Relaxed structures: Ag3Zn3Al

Films of Ag3Zn3Al with (0001) faces were cut to different thicknesses. Each has the bulk's composition, and bare surfaces. Indices refer to the conventional cell of the ordered crystal (P63/m). The in-plane lattice was held at the bulk's, and all atoms relaxed.

The (0001) surface of Ag3Zn3Al (P63/m), 4.4 Å film, relaxed in r2SCAN:
14
Lattice="7.4845 0 0 -3.7423 6.4818 0 0 0 15.2239" pbc="T T F"
Ag 3.141 0.562 6.403
Zn 0.538 1.531 6.44
Ag 5.428 2.44 6.403
Ag 2.658 3.481 6.403
Zn -2.686 5.251 6.44
Zn 2.148 6.182 6.44
Al 0 4.321 6.562
Al 3.742 2.161 8.662
Zn 1.595 0.299 8.784
Zn 6.428 1.231 8.784
Ag 1.084 3.001 8.821
Ag -1.685 4.042 8.821
Zn 3.204 4.951 8.784
Ag 0.601 5.92 8.821

The (0001) surface of Ag3Zn3Al (P63/m), 4.4 Å film, relaxed in PBEsol:
14
Lattice="7.4342 0 0 -3.7171 6.4382 0 0 0 15.2239" pbc="T T F"
Ag 3.121 0.557 6.409
Zn 0.549 1.512 6.446
Ag 5.391 2.424 6.409
Ag 2.639 3.457 6.409
Zn -2.682 5.206 6.446
Zn 2.133 6.158 6.446
Al 0 4.292 6.59
Al 3.717 2.146 8.634
Zn 1.584 0.28 8.778
Zn 6.399 1.232 8.778
Ag 1.078 2.981 8.815
Ag -1.674 4.014 8.815
Zn 3.168 4.926 8.778
Ag 0.596 5.881 8.815

The (0001) surface of Ag3Zn3Al (P63/m), 6.7 Å film, relaxed in r2SCAN:
21
Lattice="7.4845 0 0 -3.7423 6.4818 0 0 0 17.4477" pbc="T T F"
Ag 3.134 0.565 6.433
Zn 0.534 1.505 6.361
Ag 5.429 2.432 6.433
Ag 2.664 3.485 6.433
Al 0 4.321 6.396
Zn -2.706 5.267 6.361
Zn 2.172 6.192 6.361
Zn 1.55 0.317 8.724
Zn 6.435 1.184 8.724
Al 3.742 2.161 8.724
Ag 0.991 2.986 8.724
Ag -1.652 4.131 8.724
Zn 3.241 4.981 8.724
Ag 0.661 5.847 8.724
Ag 3.134 0.565 11.014
Ag 5.429 2.432 11.014
Ag 2.664 3.485 11.014
Zn 0.534 1.505 11.086
Al 0 4.321 11.052
Zn -2.706 5.267 11.086
Zn 2.172 6.192 11.086

The (0001) surface of Ag3Zn3Al (P63/m), 6.7 Å film, relaxed in PBEsol:
21
Lattice="7.4342 0 0 -3.7171 6.4382 0 0 0 17.4477" pbc="T T F"
Ag 3.111 0.565 6.449
Zn 0.543 1.492 6.386
Ag 5.389 2.412 6.449
Ag 2.651 3.461 6.449
Al 0 4.292 6.433
Zn -2.696 5.222 6.386
Zn 2.153 6.162 6.386
Zn 1.545 0.295 8.724
Zn 6.406 1.191 8.724
Al 3.717 2.146 8.724
Ag 1.003 2.972 8.724
Ag -1.645 4.084 8.724
Zn 3.2 4.953 8.724
Ag 0.642 5.821 8.724
Ag 3.111 0.565 10.998
Ag 5.389 2.412 10.998
Ag 2.651 3.461 10.998
Al 0 4.292 11.015
Zn 0.543 1.492 11.062
Zn -2.696 5.222 11.062
Zn 2.153 6.162 11.062

The (0001) surface of Ag3Zn3Al (P63/m), 8.9 Å film, relaxed in r2SCAN:
28
Lattice="7.4845 0 0 -3.7423 6.4818 0 0 0 19.6716" pbc="T T F"
Ag 3.148 0.541 6.441
Zn 0.535 1.515 6.414
Ag 5.442 2.455 6.441
Ag 2.637 3.485 6.441
Al 0 4.321 6.42
Zn -2.697 5.261 6.414
Zn 2.163 6.187 6.414
Al 3.742 2.161 8.595
Zn 1.536 0.314 8.69
Zn 6.445 1.174 8.69
Zn 3.246 4.994 8.69
Ag 0.994 2.999 8.766
Ag -1.642 4.121 8.766
Ag 0.648 5.843 8.766
Ag 3.094 0.639 10.906
Ag 5.384 2.361 10.906
Ag 2.748 3.483 10.906
Zn 0.496 1.487 10.981
Zn -2.702 5.308 10.981
Zn 2.206 6.168 10.981
Al 0 4.321 11.077
Ag 1.105 2.997 13.23
Ag -1.699 4.026 13.23
Ag 0.594 5.94 13.23
Zn 1.58 0.294 13.258
Zn 6.44 1.221 13.258
Al 3.742 2.161 13.252
Zn 3.207 4.967 13.258

The (0001) surface of Ag3Zn3Al (P63/m), 8.9 Å film, relaxed in PBEsol:
28
Lattice="7.4342 0 0 -3.7171 6.4382 0 0 0 19.6716" pbc="T T F"
Zn 0.545 1.499 6.43
Zn -2.692 5.217 6.43
Zn 2.146 6.161 6.43
Ag 3.125 0.544 6.462
Ag 5.401 2.434 6.462
Ag 2.626 3.46 6.462
Al 0 4.292 6.463
Al 3.717 2.146 8.619
Zn 1.533 0.294 8.697
Zn 6.413 1.18 8.697
Zn 3.206 4.963 8.697
Ag 1 2.981 8.766
Ag -1.635 4.082 8.766
Ag 0.635 5.814 8.766
Ag 3.082 0.625 10.906
Ag 5.352 2.357 10.906
Ag 2.717 3.457 10.906
Zn 0.512 1.475 10.974
Zn -2.696 5.258 10.974
Zn 2.184 6.144 10.974
Al 0 4.292 11.053
Zn 1.571 0.277 13.241
Zn 6.409 1.222 13.241
Al 3.717 2.146 13.208
Ag 1.091 2.978 13.209
Ag -1.684 4.004 13.209
Zn 3.172 4.939 13.241
Ag 0.592 5.894 13.209

The (0001) surface of Ag3Zn3Al (P63/m), 11.1 Å film, relaxed in r2SCAN:
35
Lattice="7.4845 0 0 -3.7423 6.4818 0 0 0 21.8955" pbc="T T F"
Ag 3.137 0.548 6.414
Zn 0.535 1.491 6.366
Ag 5.442 2.442 6.414
Ag 2.649 3.491 6.414
Al 0 4.321 6.393
Zn -2.718 5.273 6.366
Zn 2.183 6.199 6.366
Al 3.742 2.161 8.606
Zn 1.546 0.303 8.688
Zn 6.45 1.187 8.688
Ag 1.018 2.993 8.726
Ag -1.659 4.103 8.726
Zn 3.232 4.992 8.688
Ag 0.641 5.867 8.726
Ag 3.106 0.628 10.948
Zn 0.505 1.486 10.948
Ag 5.387 2.376 10.948
Ag 2.733 3.478 10.948
Al 0 4.321 10.948
Zn -2.708 5.302 10.948
Zn 2.203 6.176 10.948
Zn 1.546 0.303 13.207
Zn 6.45 1.187 13.207
Ag 1.018 2.993 13.17
Ag -1.659 4.103 13.17
Zn 3.232 4.992 13.207
Ag 0.641 5.867 13.17
Al 3.742 2.161 13.29
Ag 3.137 0.548 15.482
Zn 0.535 1.491 15.529
Ag 5.442 2.442 15.482
Ag 2.649 3.491 15.482
Al 0 4.321 15.503
Zn -2.718 5.273 15.529
Zn 2.183 6.199 15.529

The (0001) surface of Ag3Zn3Al (P63/m), 11.1 Å film, relaxed in PBEsol:
35
Lattice="7.4342 0 0 -3.7171 6.4382 0 0 0 21.8955" pbc="T T F"
Ag 3.117 0.548 6.447
Zn 0.545 1.481 6.399
Ag 5.401 2.425 6.447
Ag 2.634 3.465 6.447
Al 0 4.292 6.442
Zn -2.707 5.226 6.399
Zn 2.162 6.169 6.399
Al 3.717 2.146 8.623
Zn 1.541 0.285 8.7
Zn 6.417 1.192 8.7
Ag 1.023 2.978 8.743
Ag -1.65 4.063 8.743
Zn 3.193 4.961 8.7
Ag 0.627 5.835 8.743
Ag 3.085 0.623 10.948
Zn 0.515 1.474 10.948
Ag 5.352 2.36 10.948
Ag 2.714 3.455 10.948
Al 0 4.292 10.948
Zn -2.698 5.256 10.948
Zn 2.183 6.147 10.948
Zn 1.541 0.285 13.195
Zn 6.417 1.192 13.195
Ag 1.023 2.978 13.152
Ag -1.65 4.063 13.152
Zn 3.193 4.961 13.195
Ag 0.627 5.835 13.152
Al 3.717 2.146 13.272
Ag 3.117 0.548 15.449
Ag 5.401 2.425 15.449
Ag 2.634 3.465 15.449
Zn 0.545 1.481 15.497
Al 0 4.292 15.454
Zn -2.707 5.226 15.497
Zn 2.162 6.169 15.497
